Monoclinic Cs3K3H4F2 from first principles

Cs3K3H4F2 was built from K3H2F (Immm) by replacing 50% of the K by Cs in an ordered pattern.

Method
We optimised the atoms and lattice with plane-wave HSE06 in our DFT code, keeping the symmetry. For comparison we relaxed it with r2SCAN (our DFT code) and r2SCAN+D3(BJ)-ATM+SOC (our DFT code).

Computing times, on virtual CPUs of a shared AMD EPYC server
Method | k-points | One run
HSE06 (our DFT code) | 4×4×4 | 1.7 min on 2 CPUs
r2SCAN (our DFT code) | 4×4×4 | 68 s on 1 CPU
SCAN+rVV10 (VASP) | 4×4×4 | not given
r2SCAN+D3(BJ)-ATM+SOC (our DFT code) | 4×4×4 | 1.9 min on 2 CPUs
DSH (VASP) | 2×2×2 | not given
One run is the wall time to compute the 12-atom cell from scratch, at fixed geometry with those k-points, plus any analysis of its bands, orbitals and charges, which differs between methods. One run of DSH (VASP) leaves out the run for its permittivity.

Structure
data_Cs3K3H4F2
_symmetry_space_group_name_H-M 'C2'
_symmetry_Int_Tables_number 5
_cell_length_a 7.322
_cell_length_b 12.689
_cell_length_c 7.291
_cell_angle_alpha 90
_cell_angle_beta 110.81
_cell_angle_gamma 90
loop_
_atom_site_label
_atom_site_fract_x
_atom_site_fract_y
_atom_site_fract_z
H1 0.2363 0.1478 0.2652
H2 0.2403 0.3456 0.7431
F1 0.2347 0.0083 0.7491
K1 0 0.003 0
K2 0 0.4994 0.5
Cs1 0 0.8407 0.5
Cs2 0 0.3403 0
Cs3 0 0.6624 0
K3 0 0.1509 0.5

Properties
Property | Method and value
Band gap (eV) | HSE06 gives 4.06, r2SCAN gives 3.41, r2SCAN+D3(BJ)-ATM+SOC gives 3.39
Formation energy (eV/atom) | HSE06 gives −1.026, r2SCAN gives −1.121, r2SCAN+D3(BJ)-ATM+SOC gives −1.154
Volume per atom (Å³) | HSE06 gives 26.38, r2SCAN gives 25.90, r2SCAN+D3(BJ)-ATM+SOC gives 25.33
Harmonic-mean hole mass (m_e) | r2SCAN+D3(BJ)-ATM+SOC gives 1.28

In HSE06 the gap is direct in this ordered cell. The hybrid DSH in the program VASP disagrees on the band gap, giving 5.97 eV.

Stability
At 0 K, HSE06 finds a vibration that is very soft or unstable.